Relaxed structures: HfZrV2S8

Sheets with different numbers of (001) layers were taken from layered HfZrV2S8, stacked as in the bulk. Indices refer to the conventional cell of the ordered crystal (C2/m). On the hexagonal axes of the simpler crystal in which V and Zr aren't told apart, (001) is of the type {0001}. Each sheet stands free in vacuum, and its atoms and in-plane lattice relaxed.

HfZrV2S8 (C2/m), spin-polarized, relaxed in r2SCAN+D3(BJ):
{"group": "C2/m", "cell": {"a": 12.024, "b": 6.944, "c": 5.726, "beta": 90.02}, "sites": [["Hf", "2b", 0, 0.5, 0], ["S", "4i", 0.1748, 0.5, 0.7576], ["S", "4i", 0.1761, 0, 0.7563], ["S", "8j", 0.0902, 0.252, 0.2558], ["V", "4e", 0.25, 0.25, 0], ["Zr", "2a", 0, 0, 0]]}

HfZrV2S8 (C2/m), spin-polarized, relaxed in rVV10:
{"group": "C2/m", "cell": {"a": 12.162, "b": 6.998, "c": 5.73, "beta": 90.16}, "sites": [["Hf", "2b", 0, 0.5, 0], ["S", "4i", 0.175, 0.5, 0.2462], ["S", "4i", 0.1762, 0, 0.2472], ["S", "8j", 0.0905, 0.2517, 0.7412], ["V", "4e", 0.25, 0.25, 0], ["Zr", "2a", 0, 0, 0]]}

A sheet of HfZrV2S8 (C2/m), 1 layer, spin-polarized, relaxed in r2SCAN+D3(BJ):
12
Lattice="6.9478 -0.0189 0 -3.4729 6.0353 0 0 0 15.9656" pbc="T T F"
S 5.135 0.963 6.515
S 3.413 3.955 6.515
S 1.837 1.057 6.585
S 0.085 4.066 6.592
Zr 0 0 7.983
V 3.474 -0.009 7.983
Hf -1.736 3.018 7.983
V 1.737 3.008 7.983
S 3.39 1.951 9.374
S 1.638 4.96 9.38
S 0.062 2.061 9.45
S -1.66 5.054 9.45

A sheet of HfZrV2S8 (C2/m), 1 layer, spin-polarized, relaxed in rVV10:
12
Lattice="7.0088 -0.0027 0 -3.4892 6.0637 0 0 0 15.9656" pbc="T T F"
S 5.176 0.974 6.498
S 3.443 3.985 6.498
S 1.852 1.066 6.564
S 0.094 4.09 6.569
Zr 0 0 7.983
V 3.504 -0.001 7.983
Hf -1.745 3.032 7.983
V 1.76 3.03 7.983
S 3.425 1.971 9.397
S 1.667 4.995 9.401
S 0.076 2.076 9.468
S -1.656 5.087 9.468

A sheet of HfZrV2S8 (C2/m), 2 layers, spin-polarized, relaxed in r2SCAN+D3(BJ):
24
Lattice="6.9562 -0.0099 0 -3.4693 6.0291 0 0 0 21.6954" pbc="T T F"
S 5.108 0.931 6.516
S 3.372 3.948 6.516
S 0.047 4.04 6.542
S 1.863 1.072 6.586
Zr 0.102 0.059 7.884
Hf 5.08 2.923 8.014
V 1.614 3.157 7.992
V 0.072 5.838 7.992
S 3.339 1.921 9.348
S 0.048 2.066 9.417
S -1.658 5.033 9.417
S 1.661 4.968 9.409
S 5.159 0.994 12.279
S 1.839 1.058 12.287
S 3.452 3.96 12.279
S 0.161 4.105 12.348
V 3.428 0.188 13.703
V 1.886 2.87 13.703
Hf -1.58 3.104 13.681
Zr 3.398 5.968 13.811
S 1.637 4.955 15.109
S 3.453 1.987 15.153
S 0.128 2.078 15.18
S -1.608 5.095 15.18

A sheet of HfZrV2S8 (C2/m), 2 layers, spin-polarized, relaxed in rVV10:
24
Lattice="7.0195 -0.0181 0 -3.5078 6.096 0 0 0 21.6954" pbc="T T F"
S 5.15 0.932 6.497
S 3.394 3.984 6.497
S 0.046 4.084 6.527
S 1.881 1.082 6.55
Zr 0.113 0.065 7.859
Hf 5.116 2.944 8.01
V 1.62 3.193 7.999
V 0.067 5.892 7.999
S 3.365 1.936 9.371
S 0.049 2.083 9.429
S 1.673 5.02 9.425
S -1.683 5.092 9.429
S 5.207 0.994 12.267
S 1.852 1.066 12.27
S 3.476 4.003 12.267
S 0.16 4.149 12.325
V 3.458 0.193 13.696
V 1.905 2.893 13.696
Hf -1.591 3.141 13.685
Zr 3.412 6.021 13.836
S 1.644 5.003 15.145
S 3.478 2.002 15.168
S 0.131 2.101 15.199
S -1.625 5.153 15.199
